Relaxed structures: Fe2B

The amount of Mn in Fe2B was varied, by putting it in place of one Fe atom in cells of 24 and 6 atoms. In each cell the atoms and the lattice relaxed.

Mn substituting for Fe in Fe2B (I4/mcm), 6.25% Mn, spin-polarized, relaxed in PBEsol (our DFT code):
{"group": "Imm2", "cell": {"a": 7.061, "b": 8.283, "c": 7.041}, "sites": [["B", "8e", 0.2496, 0.3752, 0.2499], ["B", "8e", 0.2498, 0.1243, 0.2498], ["Fe", "2a", 0, 0, 0.1619], ["Fe", "2b", 0, 0.5, 0.1645], ["Fe", "2b", 0, 0.5, 0.8339], ["Fe", "4c", 0.1645, 0.5, 0.4998], ["Fe", "4c", 0.1655, 0, 0.5001], ["Fe", "4d", 0, 0.2485, 0.6667], ["Fe", "4d", 0, 0.249, 0.3352], ["Fe", "8e", 0.1653, 0.2499, 0.9999], ["Mn", "2a", 0, 0, 0.8374]]}

Mn substituting for Fe in Fe2B (I4/mcm), 25% Mn, spin-polarized, relaxed in PBEsol (our DFT code):
6
Lattice="-2.5099 2.5099 2.0581 2.5099 -2.5099 2.0581 2.49 2.49 -2.0581" pbc="T T T"
Fe 1.676 0.82 0
Mn 0.797 3.307 0
B 0.003 0.003 1.029
Fe 1.682 -0.828 2.058
Fe 0.82 1.676 2.058
B 0.003 0.003 3.087

Mn substituting for Fe in Fe2B (I4/mcm), 25% Mn, spin-polarized, relaxed in r2SCAN (VASP) (doubtful):
6
Lattice="-2.5627 2.5627 2.1268 2.5627 -2.5627 2.1268 2.5738 2.5738 -2.1268" pbc="T T T"
Fe 1.716 0.862 0
Mn 0.864 3.426 0
B 0.002 0.002 1.063
Fe 1.702 -0.86 2.127
Fe 0.862 1.716 2.127
B 0.002 0.002 3.19
